Relaxed structures: TiZr3SSe7

One point defect at a time was put into TiZr3SSe7: Se vacancy (site 1 of 7); Se vacancy (site 3 of 7); Zr vacancy (site 2 of 3). The perfect cell has 36 atoms. Its lattice was held, and the atoms relaxed.

A neutral Se vacancy (site 1 of 7) in TiZr3SSe7 (P3m1), 36-atom cell, relaxed in PBE+D3(BJ):
{"group": "P31m", "cell": {"a": 6.347, "c": 23.753}, "sites": [["S", "3c", 0, 0.667, 0.0607], ["Se", "1a", 0, 0, 0.435], ["Se", "1a", 0, 0, 0.689], ["Se", "1a", 0, 0, 0.9309], ["Se", "2b", "1/3", "2/3", 0.1769], ["Se", "2b", "1/3", "2/3", 0.4345], ["Se", "2b", "1/3", "2/3", 0.689], ["Se", "2b", "1/3", "2/3", 0.9309], ["Se", "3c", 0, 0.6667, 0.8134], ["Se", "3c", 0, 0.6669, 0.572], ["Se", "3c", 0, 0.6898, 0.3162], ["Ti", "3c", 0, 0.3333, 0.7512], ["Zr", "3c", 0, 0.3334, 0.0004], ["Zr", "3c", 0, 0.3339, 0.5036], ["Zr", "3c", 0, 0.3757, 0.2503]]}

A neutral Se vacancy (site 3 of 7) in TiZr3SSe7 (P3m1), 36-atom cell, relaxed in PBE+D3(BJ):
{"group": "P31m", "cell": {"a": 6.347, "c": 23.753}, "sites": [["S", "1a", 0, 0, 0.0606], ["S", "2b", "1/3", "2/3", 0.0611], ["Se", "1a", 0, 0, 0.5724], ["Se", "1a", 0, 0, 0.8138], ["Se", "2b", "1/3", "2/3", 0.3181], ["Se", "2b", "1/3", "2/3", 0.5725], ["Se", "2b", "1/3", "2/3", 0.8138], ["Se", "3c", 0, 0.3095, 0.1788], ["Se", "3c", 0, 0.3328, 0.435], ["Se", "3c", 0, 0.3332, 0.9312], ["Se", "3c", 0, 0.3333, 0.6895], ["Ti", "3c", 0, 0.6667, 0.7517], ["Zr", "3c", 0, 0.6234, 0.2445], ["Zr", "3c", 0, 0.6662, 0.0007], ["Zr", "3c", 0, 0.6664, 0.504]]}

A neutral Zr vacancy (site 2 of 3) in TiZr3SSe7 (P3m1), 36-atom cell, relaxed in PBE+D3(BJ):
{"group": "P31m", "cell": {"a": 6.347, "c": 23.753}, "sites": [["S", "3c", 0, 0.3344, 0.0629], ["Se", "3c", 0, 0.3253, 0.3148], ["Se", "3c", 0, 0.3326, 0.5693], ["Se", "3c", 0, 0.3333, 0.8132], ["Se", "3c", 0, 0.6653, 0.4315], ["Se", "3c", 0, 0.6666, 0.6886], ["Se", "3c", 0, 0.6673, 0.9332], ["Se", "3c", 0, 0.6792, 0.1835], ["Ti", "1a", 0, 0, 0.7511], ["Ti", "2b", "1/3", "2/3", 0.7511], ["Zr", "1a", 0, 0, 0.0037], ["Zr", "1a", 0, 0, 0.5001], ["Zr", "2b", "1/3", "2/3", 0.0032], ["Zr", "2b", "1/3", "2/3", 0.2482], ["Zr", "2b", "1/3", "2/3", 0.5005]]}
